Relaxed structures: TiHfCN

One point defect at a time was put into TiHfCN: C vacancy; N-on-C antisite; C interstitial. The perfect cell has 32 atoms. Its lattice was held, and the atoms relaxed.

A neutral C vacancy in TiHfCN (R-3m), 32-atom cell, relaxed in PBEsol:
{"group": "R3m", "cell": {"a": 6.259, "c": 30.441}, "sites": [["C", "3a", 0, 0, 0.6267], ["C", "9b", 0.1668, 0.3335, 0.7071], ["C", "9b", 0.1674, 0.3349, 0.96], ["Hf", "3a", 0, 0, 0.2514], ["Hf", "3a", 0, 0, 0.7493], ["Hf", "9b", 0.0049, 0.5024, 0.7513], ["Hf", "9b", 0.1673, 0.3346, 0.5831], ["N", "3a", 0, 0, 0.1266], ["N", "3a", 0, 0, 0.872], ["N", "9b", 0.0003, 0.5002, 0.872], ["N", "9b", 0.1674, 0.3348, 0.4616], ["Ti", "3a", 0, 0, 0.0006], ["Ti", "3a", 0, 0, 0.4989], ["Ti", "9b", 0.0017, 0.5009, 0.4996], ["Ti", "9b", 0.1735, 0.3471, 0.3322]]}

A neutral N-on-C antisite in TiHfCN (R-3m), 32-atom cell, relaxed in PBEsol:
{"group": "R3m", "cell": {"a": 6.259, "c": 30.441}, "sites": [["C", "3a", 0, 0, 0.6267], ["C", "9b", 0.0001, 0.5001, 0.3737], ["C", "9b", 0.167, 0.334, 0.9598], ["Hf", "3a", 0, 0, 0.2502], ["Hf", "3a", 0, 0, 0.75], ["Hf", "9b", 0, 0.5, 0.2501], ["Hf", "9b", 0.0007, 0.5004, 0.7499], ["N", "3a", 0, 0, 0.1271], ["N", "3a", 0, 0, 0.3748], ["N", "3a", 0, 0, 0.8722], ["N", "9b", 0.0001, 0.5001, 0.8721], ["N", "9b", 0.0012, 0.5006, 0.1276], ["Ti", "3a", 0, 0, 0], ["Ti", "3a", 0, 0, 0.4998], ["Ti", "9b", 0.167, 0.3341, 0.8332], ["Ti", "9b", 0.1674, 0.3349, 0.3332]]}

A neutral C interstitial in TiHfCN (R-3m), 32-atom cell, relaxed in PBEsol:
33
Lattice="3.1294 5.4202 0 -6.2587 0 0 0 3.6135 10.1472" pbc="T T T"
C 0 1.318 0.744
C -3.129 1.814 1.231
C -1.562 4.519 1.248
C 1.562 4.519 1.248
C 0 2.305 1.534
Hf -4.697 0.959 2.545
Hf -1.562 0.959 2.545
Hf -3.129 3.652 2.564
Hf 0 3.845 2.782
N -4.68 2.756 3.939
N -1.578 2.756 3.939
N -3.129 5.471 3.892
N 0 5.605 3.952
Ti 0 1.823 5.09
Ti -3.129 1.853 5.069
Ti -4.664 4.569 5.104
Ti -1.595 4.569 5.104
N -3.129 3.608 6.254
N 0 3.616 6.256
N -1.568 6.316 6.264
N 1.568 6.316 6.264
Hf -3.129 5.358 7.6
Hf 0 5.375 7.608
Hf -1.56 8.089 7.589
Hf 1.56 8.089 7.589
C -3.129 7.105 8.837
C -4.679 4.452 8.886
C -1.579 4.452 8.886
C 0 7.187 8.916
Ti -3.129 8.714 10.031
Ti -4.665 6.306 10.113
Ti -1.594 6.306 10.113
Ti 0 8.99 10.145
